Relaxed structures: Si4C3Ge

In Si4C3Ge, every Si atom was replaced by Sn or Pb. Each began in the structure of Si4C3Ge, and the atoms and the lattice relaxed within its symmetry.

Si4C3Ge (P3m1), unstable to distortion according to a learned potential, relaxed in rev-vdW-DF2 (VASP):
{"group": "P3m1", "cell": {"a": 3.044, "c": 13.272}, "sites": [["C", "1a", 0, 0, 0.1885], ["C", "1c", "2/3", "1/3", 0.3803], ["C", "1c", "2/3", "1/3", 0.9968], ["Ge", "1a", 0, 0, 0.6186], ["Si", "1a", 0, 0, 0.0455], ["Si", "1a", 0, 0, 0.4295], ["Si", "1c", "2/3", "1/3", 0.2372], ["Si", "1c", "2/3", "1/3", 0.8536]]}

Pb4C3Ge (P3m1), unstable to distortion according to a learned potential, relaxed in rev-vdW-DF2 (VASP):
{"group": "P3m1", "cell": {"a": 3.873, "c": 13.508}, "sites": [["C", "1a", 0, 0, 0.1879], ["C", "1c", "2/3", "1/3", 0.413], ["C", "1c", "2/3", "1/3", 0.9608], ["Ge", "1a", 0, 0, 0.677], ["Pb", "1a", 0, 0, 0.0156], ["Pb", "1a", 0, 0, 0.4658], ["Pb", "1c", "2/3", "1/3", 0.2397], ["Pb", "1c", "2/3", "1/3", 0.7901]]}
